Relaxed structures: V3Co2NiSi3

In V3Co2NiSi3, one Ni atom in 4 was replaced by Mn, Zn or Pd. All runs used one cell of 36 atoms, in which the atoms and the lattice relaxed.

Mn substituting for Ni in V3Co2NiSi3 (P3m1), 1 in 4, spin-polarized, relaxed in PBE:
{"group": "P3m1", "cell": {"a": 7.681, "c": 9.578}, "sites": [["Co", "1b", "1/3", "2/3", 0.3382], ["Co", "1c", "2/3", "1/3", 0.6655], ["Co", "3d", 0.1671, 0.3342, 0.667], ["Co", "3d", 0.3356, 0.1678, 0.334], ["Mn", "1a", 0, 0, 0.0116], ["Ni", "3d", 0.0024, 0.5012, 0.9971], ["Si", "1b", "1/3", "2/3", 0.5857], ["Si", "1c", "2/3", "1/3", 0.4192], ["Si", "1c", "2/3", "1/3", 0.9106], ["Si", "3d", 0.1651, 0.3302, 0.9112], ["Si", "3d", 0.1657, 0.3314, 0.4194], ["Si", "3d", 0.332, 0.166, 0.5851], ["V", "1a", 0, 0, 0.2602], ["V", "1a", 0, 0, 0.7493], ["V", "1b", "1/3", "2/3", 0.0706], ["V", "3d", 0.0002, 0.5001, 0.7449], ["V", "3d", 0.0015, 0.5007, 0.2658], ["V", "3d", 0.3301, 0.165, 0.072]]}

Zn substituting for Ni in V3Co2NiSi3 (P3m1), 1 in 4, spin-polarized, relaxed in PBE:
{"group": "P3m1", "cell": {"a": 7.672, "c": 9.718}, "sites": [["Co", "1b", "1/3", "2/3", 0.3386], ["Co", "1c", "2/3", "1/3", 0.6668], ["Co", "3d", 0.1663, 0.3326, 0.6658], ["Co", "3d", 0.3332, 0.1666, 0.3418], ["Ni", "3d", 0.0024, 0.5012, 0.9905], ["Si", "1b", "1/3", "2/3", 0.5838], ["Si", "1c", "2/3", "1/3", 0.4209], ["Si", "1c", "2/3", "1/3", 0.9072], ["Si", "3d", 0.167, 0.334, 0.4199], ["Si", "3d", 0.1705, 0.341, 0.9071], ["Si", "3d", 0.334, 0.167, 0.5846], ["V", "1a", 0, 0, 0.2667], ["V", "1a", 0, 0, 0.7401], ["V", "1b", "1/3", "2/3", 0.0766], ["V", "3d", 0.3505, 0.1752, 0.0831], ["V", "3d", 0.5001, 0.0003, 0.2646], ["V", "3d", 0.5003, 0.0007, 0.743], ["Zn", "1a", 0, 0, 0.9975]]}

Pd substituting for Ni in V3Co2NiSi3 (P3m1), 1 in 4, spin-polarized, relaxed in PBE:
{"group": "P3m1", "cell": {"a": 7.688, "c": 9.698}, "sites": [["Co", "1b", "1/3", "2/3", 0.3378], ["Co", "1c", "2/3", "1/3", 0.6654], ["Co", "3d", 0.1667, 0.3334, 0.6657], ["Co", "3d", 0.3319, 0.1659, 0.3401], ["Ni", "3d", 0.0002, 0.5001, 0.9913], ["Pd", "1a", 0, 0, 0.0073], ["Si", "1b", "1/3", "2/3", 0.5835], ["Si", "1c", "2/3", "1/3", 0.4193], ["Si", "1c", "2/3", "1/3", 0.9045], ["Si", "3d", 0.1679, 0.3359, 0.4205], ["Si", "3d", 0.1701, 0.3402, 0.9077], ["Si", "3d", 0.3332, 0.1666, 0.5847], ["V", "1a", 0, 0, 0.2747], ["V", "1a", 0, 0, 0.7418], ["V", "1b", "1/3", "2/3", 0.0744], ["V", "3d", 0.0006, 0.5003, 0.2632], ["V", "3d", 0.0007, 0.5004, 0.7425], ["V", "3d", 0.3551, 0.1776, 0.0813]]}
